Relaxed structures: GaAlTeS

Biaxial strain was applied to GaAlTeS in the (0001) plane. Positive strain is tensile. Indices refer to the conventional cell of the ordered crystal (P3m1). The atoms and the rest of the lattice relaxed, so that the only stress is the imposed one.

GaAlTeS (P3m1), relaxed in rev-vdW-DF2 (Quantum ESPRESSO):
{"group": "P3m1", "cell": {"a": 3.871, "c": 8.123}, "sites": [["Al", "1a", 0, 0, 0.2898], ["Ga", "1a", 0, 0, 0.9848], ["S", "1c", "2/3", "1/3", 0.4014], ["Te", "1b", "1/3", "2/3", 0.8153]]}

GaAlTeS (P3m1), relaxed in LDA (GPAW):
{"group": "P3m1", "cell": {"a": 3.804, "c": 7.959}, "sites": [["Al", "1a", 0, 0, 0.2913], ["Ga", "1a", 0, 0, 0.9833], ["S", "1c", "2/3", "1/3", 0.4052], ["Te", "1b", "1/3", "2/3", 0.8116]]}

GaAlTeS (P3m1), -0.8% biaxial strain in the (0001) plane, relaxed in r2SCAN+D3(BJ) (VASP):
{"group": "P3m1", "cell": {"a": 3.805, "c": 8.188}, "sites": [["Al", "1a", 0, 0, 0.2877], ["Ga", "1a", 0, 0, 0.9876], ["S", "1c", "2/3", "1/3", 0.3976], ["Te", "1b", "1/3", "2/3", 0.8185]]}

GaAlTeS (P3m1), -0.8% biaxial strain in the (0001) plane, relaxed in rev-vdW-DF2 (Quantum ESPRESSO):
{"group": "P3m1", "cell": {"a": 3.84, "c": 8.178}, "sites": [["Al", "1a", 0, 0, 0.2886], ["Ga", "1a", 0, 0, 0.9856], ["S", "1c", "2/3", "1/3", 0.4018], ["Te", "1b", "1/3", "2/3", 0.8154]]}

GaAlTeS (P3m1), -0.8% biaxial strain in the (0001) plane, relaxed in LDA (GPAW):
{"group": "P3m1", "cell": {"a": 3.774, "c": 8.023}, "sites": [["Al", "1a", 0, 0, 0.29], ["Ga", "1a", 0, 0, 0.9843], ["S", "1c", "2/3", "1/3", 0.4053], ["Te", "1b", "1/3", "2/3", 0.8119]]}

GaAlTeS (P3m1), -0.8% biaxial strain in the (0001) plane, relaxed in r2SCAN+rVV10 (VASP):
{"group": "P3m1", "cell": {"a": 3.811, "c": 8.207}, "sites": [["Al", "1a", 0, 0, 0.2876], ["Ga", "1a", 0, 0, 0.9875], ["S", "1c", "2/3", "1/3", 0.3977], ["Te", "1b", "1/3", "2/3", 0.8186]]}

GaAlTeS (P3m1), -1.6% biaxial strain in the (0001) plane, relaxed in r2SCAN+D3(BJ) (VASP):
{"group": "P3m1", "cell": {"a": 3.774, "c": 8.235}, "sites": [["Al", "1a", 0, 0, 0.2867], ["Ga", "1a", 0, 0, 0.9882], ["S", "1c", "2/3", "1/3", 0.3981], ["Te", "1b", "1/3", "2/3", 0.8184]]}

GaAlTeS (P3m1), -1.6% biaxial strain in the (0001) plane, relaxed in rev-vdW-DF2 (Quantum ESPRESSO):
{"group": "P3m1", "cell": {"a": 3.809, "c": 8.23}, "sites": [["Al", "1a", 0, 0, 0.2875], ["Ga", "1a", 0, 0, 0.9864], ["S", "1c", "2/3", "1/3", 0.4021], ["Te", "1b", "1/3", "2/3", 0.8154]]}

GaAlTeS (P3m1), -1.6% biaxial strain in the (0001) plane, relaxed in LDA (GPAW):
{"group": "P3m1", "cell": {"a": 3.743, "c": 8.084}, "sites": [["Al", "1a", 0, 0, 0.2887], ["Ga", "1a", 0, 0, 0.9852], ["S", "1c", "2/3", "1/3", 0.4053], ["Te", "1b", "1/3", "2/3", 0.8122]]}

GaAlTeS (P3m1), -1.6% biaxial strain in the (0001) plane, relaxed in r2SCAN+rVV10 (VASP):
{"group": "P3m1", "cell": {"a": 3.78, "c": 8.252}, "sites": [["Al", "1a", 0, 0, 0.2866], ["Ga", "1a", 0, 0, 0.9881], ["S", "1c", "2/3", "1/3", 0.3983], ["Te", "1b", "1/3", "2/3", 0.8184]]}

GaAlTeS (P3m1), -2.4% biaxial strain in the (0001) plane, relaxed in r2SCAN+D3(BJ) (VASP):
{"group": "P3m1", "cell": {"a": 3.744, "c": 8.281}, "sites": [["Al", "1a", 0, 0, 0.2857], ["Ga", "1a", 0, 0, 0.9889], ["S", "1c", "2/3", "1/3", 0.3986], ["Te", "1b", "1/3", "2/3", 0.8182]]}

GaAlTeS (P3m1), -2.4% biaxial strain in the (0001) plane, relaxed in rev-vdW-DF2 (Quantum ESPRESSO):
{"group": "P3m1", "cell": {"a": 3.778, "c": 8.279}, "sites": [["Al", "1a", 0, 0, 0.2864], ["Ga", "1a", 0, 0, 0.9871], ["S", "1c", "2/3", "1/3", 0.4025], ["Te", "1b", "1/3", "2/3", 0.8153]]}

GaAlTeS (P3m1), -2.4% biaxial strain in the (0001) plane, relaxed in LDA (GPAW):
{"group": "P3m1", "cell": {"a": 3.713, "c": 8.142}, "sites": [["Al", "1a", 0, 0, 0.2875], ["Ga", "1a", 0, 0, 0.9861], ["S", "1c", "2/3", "1/3", 0.4055], ["Te", "1b", "1/3", "2/3", 0.8124]]}

GaAlTeS (P3m1), -2.4% biaxial strain in the (0001) plane, relaxed in r2SCAN+rVV10 (VASP):
{"group": "P3m1", "cell": {"a": 3.75, "c": 8.31}, "sites": [["Al", "1a", 0, 0, 0.2854], ["Ga", "1a", 0, 0, 0.989], ["S", "1c", "2/3", "1/3", 0.3983], ["Te", "1b", "1/3", "2/3", 0.8186]]}

GaAlTeS (P3m1), -2.4% biaxial strain in the (0001) plane, other dimensions held, relaxed in r2SCAN+D3(BJ) (VASP):
{"group": "P3m1", "cell": {"a": 3.744, "c": 8.141}, "sites": [["Al", "1a", 0, 0, 0.2882], ["Ga", "1a", 0, 0, 0.987], ["S", "1c", "2/3", "1/3", 0.4023], ["Te", "1b", "1/3", "2/3", 0.8139]]}

GaAlTeS (P3m1), -2.4% biaxial strain in the (0001) plane, other dimensions held, relaxed in rev-vdW-DF2 (Quantum ESPRESSO):
{"group": "P3m1", "cell": {"a": 3.778, "c": 8.124}, "sites": [["Al", "1a", 0, 0, 0.2891], ["Ga", "1a", 0, 0, 0.985], ["S", "1c", "2/3", "1/3", 0.4067], ["Te", "1b", "1/3", "2/3", 0.8106]]}

GaAlTeS (P3m1), -2.4% biaxial strain in the (0001) plane, other dimensions held, relaxed in LDA (GPAW):
{"group": "P3m1", "cell": {"a": 3.713, "c": 7.959}, "sites": [["Al", "1a", 0, 0, 0.2908], ["Ga", "1a", 0, 0, 0.9834], ["S", "1c", "2/3", "1/3", 0.4108], ["Te", "1b", "1/3", "2/3", 0.8064]]}

GaAlTeS (P3m1), -2.4% biaxial strain in the (0001) plane, other dimensions held, relaxed in r2SCAN+rVV10 (VASP):
{"group": "P3m1", "cell": {"a": 3.75, "c": 8.164}, "sites": [["Al", "1a", 0, 0, 0.288], ["Ga", "1a", 0, 0, 0.987], ["S", "1c", "2/3", "1/3", 0.4022], ["Te", "1b", "1/3", "2/3", 0.8142]]}
